Magnetic moments of Hf4Mn7Si6 (Im-3m)

The starting structure is that of Hf4Co7Ge6 (Im-3m), with Co replaced by Mn, and Ge replaced by Si.

VASP relaxed the atoms and the lattice in PBE, with PBE PAW potentials (Si, Mn_pv, Hf_pv), a 520 eV cutoff, Gaussian smearing of 0.1 eV and 5×5×5 k-points along the computed cell's own vectors. The spins are collinear and spin–orbit coupling is left out, so no moment has an orbital part. An atom's moment is the part within a sphere round it, so the atoms' moments needn't add up to the cell's. In a test, such moments on V to Ni lay typically 0.2 to 0.4 μB from measured ordered moments. In a test, a search of spin orders like the one below ended with antiparallel spins for three in four known antiferromagnets, and with parallel ones for seven in eight ferromagnets.

Computing times, on virtual CPUs of a shared server
Method | k-points | Work | Runs | Total CPU time
PBE (VASP) | 5×5×5 | 1 cell of 17 atoms, relaxed | 8 | 3.7 h
A total includes any relaxation, mostly from another method's geometry, and further runs for band edges, spin states, other properties or references, whose cells and meshes can differ.

The PBE formation energy is against the pure elements, each relaxed by the same method, and has no fitted corrections. In a test on known compounds, such values lay typically 0.05 eV per atom from measured enthalpies, and over 0.18 in one case of ten. It doesn't show whether the crystal is stable against other compounds.

The crystal is cubic, Im-3m (No. 229), with a = 7.870 Å. These and the sites are of the conventional cell, and the computed one has 17 atoms.

Element | Site | Position | Spin moment in PBE (μB)
Si | 12e | 0, 0, 0.3137 | −0.02
Mn | 12d | 0, 1/4, 1/2 | 2.09
Mn | 2a | 0, 0, 0 | −1.92
Hf | 8c | 1/4, 1/4, 1/4 | −0.16

Net spin moment of the 17-atom cell: PBE gives 10.00 μB
Formation energy: PBE gives −0.524 eV/atom
Volume: PBE gives 14.34 Å³ per atom

In PBE the state given has antiparallel spins that don't cancel, and no gap or one of under 0.1 eV. Its spins started with sizes of 4 μB on Mn. The crystal was first relaxed from a start with parallel spins, and two other patterns of signs were then tried at that geometry. The lower lay 3 meV per atom of Mn below the first state, so it was relaxed in its turn and is the one given. The first had parallel spins, with a net moment of 12.15 μB for this cell. So small a difference leaves the true order open. The relaxation kept the symmetry of the atoms and their starting spins. Any distortions of under 0.02 Å were then averaged out.